Relaxed structures: WMn2Ga

In WMn2Ga, every W atom was replaced by Ti or Re. Each began in the structure of WMn2Ga, and the atoms and the lattice relaxed within its symmetry.

WMn2Ga (Fm-3m), spin-polarized, relaxed in r2SCAN (our DFT code):
{"group": "Fm-3m", "cell": {"a": 6.097}, "sites": [["Ga", "4b", 0, 0, 0.5], ["Mn", "8c", 0.25, 0.25, 0.25], ["W", "4a", 0, 0, 0]]}

WMn2Ga (Fm-3m), spin-polarized, relaxed in LDA (GPAW):
{"group": "Fm-3m", "cell": {"a": 5.793}, "sites": [["Ga", "4b", 0, 0, 0.5], ["Mn", "8c", 0.25, 0.25, 0.25], ["W", "4a", 0, 0, 0]]}

WMn2Ga (Fm-3m), spin-polarized, relaxed in OFR2 (VASP):
{"group": "Fm-3m", "cell": {"a": 5.839}, "sites": [["Ga", "4b", 0, 0, 0.5], ["Mn", "8c", 0.25, 0.25, 0.25], ["W", "4a", 0, 0, 0]]}

WMn2Ga (Fm-3m), spin-polarized, relaxed in r2SCAN+rVV10 (our DFT code):
{"group": "Fm-3m", "cell": {"a": 6.074}, "sites": [["Ga", "4b", 0, 0, 0.5], ["Mn", "8c", 0.25, 0.25, 0.25], ["W", "4a", 0, 0, 0]]}

WMn2Ga (Fm-3m), spin-polarized, relaxed in HSE06 (our DFT code):
{"group": "Fm-3m", "cell": {"a": 6.208}, "sites": [["Ga", "4b", 0, 0, 0.5], ["Mn", "8c", 0.25, 0.25, 0.25], ["W", "4a", 0, 0, 0]]}

WMn2Ga (Fm-3m), spin-polarized, relaxed in HSE12 (our DFT code):
{"group": "Fm-3m", "cell": {"a": 6.24}, "sites": [["Ga", "4b", 0, 0, 0.5], ["Mn", "8c", 0.25, 0.25, 0.25], ["W", "4a", 0, 0, 0]]}

TiMn2Ga (Fm-3m), spin-polarized, relaxed in LDA (GPAW):
{"group": "Fm-3m", "cell": {"a": 5.801}, "sites": [["Ga", "4b", 0, 0, 0.5], ["Mn", "8c", 0.25, 0.25, 0.25], ["Ti", "4a", 0, 0, 0]]}

TiMn2Ga (Fm-3m), spin-polarized, relaxed in OFR2 (VASP) (doubtful):
{"group": "Fm-3m", "cell": {"a": 5.877}, "sites": [["Ga", "4b", 0, 0, 0.5], ["Mn", "8c", 0.25, 0.25, 0.25], ["Ti", "4a", 0, 0, 0]]}

TiMn2Ga (Fm-3m), spin-polarized, relaxed in r2SCAN+rVV10 (our DFT code) (doubtful):
{"group": "Fm-3m", "cell": {"a": 6.074}, "sites": [["Ga", "4b", 0, 0, 0.5], ["Mn", "8c", 0.25, 0.25, 0.25], ["Ti", "4a", 0, 0, 0]]}

ReMn2Ga (Fm-3m), relaxed in LDA (GPAW):
{"group": "Fm-3m", "cell": {"a": 5.749}, "sites": [["Ga", "4b", 0, 0, 0.5], ["Mn", "8c", 0.25, 0.25, 0.25], ["Re", "4a", 0, 0, 0]]}

ReMn2Ga (Fm-3m), relaxed in OFR2 (VASP):
{"group": "Fm-3m", "cell": {"a": 5.786}, "sites": [["Ga", "4b", 0, 0, 0.5], ["Mn", "8c", 0.25, 0.25, 0.25], ["Re", "4a", 0, 0, 0]]}

ReMn2Ga (Fm-3m), relaxed in HSE06 (our DFT code) (doubtful: the cells may be in different spin or electronic states, so their differences needn't come from the stated change):
{"group": "Fm-3m", "cell": {"a": 5.782}, "sites": [["Ga", "4b", 0, 0, 0.5], ["Mn", "8c", 0.25, 0.25, 0.25], ["Re", "4a", 0, 0, 0]]}

ReMn2Ga (Fm-3m), relaxed in HSE12 (our DFT code) (doubtful: the cells may be in different spin or electronic states, so their differences needn't come from the stated change):
{"group": "Fm-3m", "cell": {"a": 5.774}, "sites": [["Ga", "4b", 0, 0, 0.5], ["Mn", "8c", 0.25, 0.25, 0.25], ["Re", "4a", 0, 0, 0]]}

TiMn2Ga (Fm-3m), held on the lattice of WMn2Ga, spin-polarized, relaxed in r2SCAN (our DFT code) (doubtful):
{"group": "Fm-3m", "cell": {"a": 6.097}, "sites": [["Ga", "4b", 0, 0, 0.5], ["Mn", "8c", 0.25, 0.25, 0.25], ["Ti", "4a", 0, 0, 0]]}

TiMn2Ga (Fm-3m), held on the lattice of WMn2Ga, spin-polarized, relaxed in PBEsol (our DFT code):
{"group": "Fm-3m", "cell": {"a": 5.834}, "sites": [["Ga", "4b", 0, 0, 0.5], ["Mn", "8c", 0.25, 0.25, 0.25], ["Ti", "4a", 0, 0, 0]]}

TiMn2Ga (Fm-3m), held on the lattice of WMn2Ga, spin-polarized, relaxed in LDA (GPAW):
{"group": "Fm-3m", "cell": {"a": 5.793}, "sites": [["Ga", "4b", 0, 0, 0.5], ["Mn", "8c", 0.25, 0.25, 0.25], ["Ti", "4a", 0, 0, 0]]}

TiMn2Ga (Fm-3m), held on the lattice of WMn2Ga, spin-polarized, relaxed in OFR2 (VASP) (doubtful):
{"group": "Fm-3m", "cell": {"a": 5.838}, "sites": [["Ga", "4b", 0, 0, 0.5], ["Mn", "8c", 0.25, 0.25, 0.25], ["Ti", "4a", 0, 0, 0]]}

TiMn2Ga (Fm-3m), held on the lattice of WMn2Ga, spin-polarized, relaxed in r2SCAN+rVV10 (our DFT code) (doubtful):
{"group": "Fm-3m", "cell": {"a": 6.074}, "sites": [["Ga", "4b", 0, 0, 0.5], ["Mn", "8c", 0.25, 0.25, 0.25], ["Ti", "4a", 0, 0, 0]]}
